Crystal record: Hf2Sn3Se10 (C2/m)

The starting structure is that of SnSe2 (P-3m1), with 2/5 of the Sn replaced by Hf in one ordered arrangement.

We optimised the atoms and lattice with plane-wave rVV10 in the DFT code, keeping the symmetry. We then ran the hybrid HSE06+D3(BJ) on the result. For comparison we relaxed it with r2SCAN+D3(BJ).

Computing times, on virtual CPUs of a shared AMD EPYC server
Method | k-points | One run
rVV10 | 9×9×2 | 2.3 min on 2 CPUs
r2SCAN+D3(BJ) | 9×9×2 | 93 s on 2 CPUs
HSE06+D3(BJ) | 9×9×2 | 2.2 min on 16 CPUs
HSE03 | 9×9×2 | 2.2 min on 16 CPUs
One run is the wall time to compute the 15-atom cell from scratch, at fixed geometry with those k-points, plus any analysis of its bands, orbitals and charges, which differs between methods.

HSE06+D3(BJ) tends to make a metal's bands too wide and its moments too large, so a GGA is often nearer to measurement. The density of states is a broadened average over interpolated bands, and can be 20% or more from the value at the Fermi level itself. The geometry comes from the rVV10 functional, which tends to make lattice constants too large, by up to about 3%.

The crystal is monoclinic (C2/m). Its primitive cell in POSCAR format:
Hf2Sn3Se10
1.0
6.8829 -1.933 -0.2243
6.883 1.9334 -0.2243
-0.7377 -0.0001 15.0934
Se Sn Hf
10 3 2
Direct
0.7636 0.7637 0.2126
0.0359 0.0358 0.1885
0.1592 0.1592 0.4146
0.4406 0.4405 0.3805
0.5594 0.5595 0.6195
0.8408 0.8408 0.5854
0.9641 0.9642 0.8115
0.2364 0.2363 0.7874
0.3586 0.3586 0.019
0.6414 0.6414 0.981
0 0 0
0.8002 0.8002 0.3995
0.1998 0.1998 0.6005
0.4 0.4 0.1994
0.6 0.6 0.8006

Property | Method and value
Formation energy (eV/atom) | rVV10 gives −0.650, r2SCAN+D3(BJ) gives −0.840
Volume per atom (Å³) | rVV10 gives 26.73, r2SCAN+D3(BJ) gives 26.16
Bulk modulus (GPa) | r2SCAN+D3(BJ) gives 31
Density of states within 0.4 eV of E_F (states/eV per atom) | rVV10 gives 0.36, HSE06+D3(BJ) gives 0.11
Shear modulus (GPa) | r2SCAN+D3(BJ) gives 19

It has no band gap in rVV10, and the states at the Fermi level are mainly Se p. It has none in HSE06+D3(BJ) or HSE03 either.

At 0 K, r2SCAN+D3(BJ) finds no imaginary vibration at the zone centre.